MoTlOF2 (P4/mmm)

This crystal was built from MoInOF2 (P4/mmm) by replacing In by Tl.

The geometry is from r2SCAN (VASP, 520 eV cutoff) under symmetry constraints. Values from PBEsol (VASP) follow a separate relaxation.

Computing times, on virtual CPUs of a shared Intel Xeon server
Method | k-points | One run
r2SCAN (VASP) | 9×9×10 | not given
r2SCAN (GPAW) | 9×9×10 | 3.7 min on 8 CPUs
PBEsol (VASP) | 9×9×10 | not given
MS0 (VASP) | 9×9×10 | not given
LAK (VASP) | 9×9×10 | not given
RPA@r2SCAN (VASP) | n/a | not given
One run is the wall time to compute the 5-atom cell from scratch, at fixed geometry with those k-points, plus any analysis of its bands, orbitals and charges, which differs between methods. The RPA's time for a cell covers about twenty starts of its program, on the primitive cell and several k-meshes, which count as one run.

A machine-learned potential finds that this structure, once disturbed, distorts and gains at least 18 meV per atom. r2SCAN tends to overstate a metal's moments. r2SCAN often misses the gap of magnetic compounds like this one. The density of states is a broadened average over interpolated bands, and can be 20% or more from the value at the Fermi level itself. Bulk MoTlOF2 was computed with parallel spins. At its relaxed geometry under PBEsol, one antiparallel start ends within 15 meV per magnetic atom, so the true order is left open. That test may not hold for r2SCAN, which finds much larger moments.

Property | r2SCAN | PBEsol
Formation energy (eV/atom) | −1.806 | n/a
Spin moment per atom (μB) | 0.21 | 0.04
Volume per atom (Å³) | 14.65 | n/a
Density of states at E_F (states/eV per atom) | 0.51 | 0.57

It has no band gap in r2SCAN, and the states at the Fermi level are mainly Mo d. With 12×12×13 k-points in place of 9×9×10, r2SCAN gives a spin moment per atom of 0.24 μB. The machine-learned potential SevenNet-l3i5 disagrees on the volume per atom, giving 16.21 Å³. LAK in the program VASP disagrees on the spin moment per atom, giving 0.37 μB. The hybrid HSE06 in the program VASP has no result, as it failed a test of convergence. PBEsol+DMFT in the program w2dynamics has no result, as its Monte Carlo chains stayed in different states.

At 0 K, the machine-learned potential SevenNet-l3i5 finds it unstable, with imaginary vibration at the zone centre (down to 51i cm⁻¹). The RPA's numerical error is about 5 meV per atom in a crystal with a clear gap and 15 in one without (40 in a magnetic metal), or at times three times that, so it doesn't resolve smaller differences. In RPA@r2SCAN (VASP), at the r2SCAN geometry, this crystal's formation energy from the elements is −1.634 eV/atom.

data_MoTlOF2
_symmetry_space_group_name_H-M 'P4/mmm'
_symmetry_Int_Tables_number 123
_cell_length_a 4.346
_cell_length_b 4.346
_cell_length_c 3.877
_cell_angle_alpha 90
_cell_angle_beta 90
_cell_angle_gamma 90
loop_
_atom_site_label
_atom_site_fract_x
_atom_site_fract_y
_atom_site_fract_z
O1 0.5 0.5 0
F1 0 0.5 0.5
Mo1 0.5 0.5 0.5
Tl1 0 0 0